Sr2CaSn3O9 (P4/mmm)

This crystal was derived from Sr2CaRu3O9 (P4/mmm; itself made from SrRuO3 by substitution) by replacing Ru by Sn.

The geometry is from PBEsol (VASP, 520 eV cutoff) under symmetry constraints. Values from the machine-learned potential SevenNet-l3i5 follow a separate relaxation.

Computing times, on virtual CPUs of a shared server
Method | k-points | One run
PBEsol (VASP) | 8×8×3 | 2.3 min on 4 CPUs
SevenNet-l3i5 | n/a | under 1 s on 1 CPU
One run is the wall time to compute the 15-atom cell from scratch, at fixed geometry with those k-points, plus any analysis of its bands, orbitals and charges, which differs between methods.

A machine-learned potential finds that this structure, once disturbed, distorts and gains at least 33 meV per atom.

data_Sr2CaSn3O9
_symmetry_space_group_name_H-M 'P4/mmm'
_symmetry_Int_Tables_number 123
_cell_length_a 4.051
_cell_length_b 4.051
_cell_length_c 12.15
_cell_angle_alpha 90
_cell_angle_beta 90
_cell_angle_gamma 90
loop_
_atom_site_label
_atom_site_fract_x
_atom_site_fract_y
_atom_site_fract_z
O1 0 0.5 0
O2 0 0 0.1675
O3 0 0.5 0.3366
O4 0 0 0.5
Ca1 0.5 0.5 0.5
Sr1 0.5 0.5 0.168
Sn1 0 0 0
Sn2 0 0 0.3349

Sn has 6 O at 2.01 to 2.03 Å.

At 0 K, SevenNet-l3i5 finds it unstable, with imaginary vibration at the zone centre (down to 128i cm⁻¹).

Band gap (eV): PBEsol gives 1.42
Formation energy (eV/atom): PBEsol gives −2.267, SevenNet-l3i5 gives −2.136
Volume per atom (Å³): PBEsol gives 13.29, SevenNet-l3i5 gives 13.75
Bulk modulus (GPa): SevenNet-l3i5 gives 145
Harmonic-mean electron mass (m_e): PBEsol gives 0.205

In PBEsol the gap is indirect; the valence edge is mainly O p; the conduction edge is mainly Sn s and O s.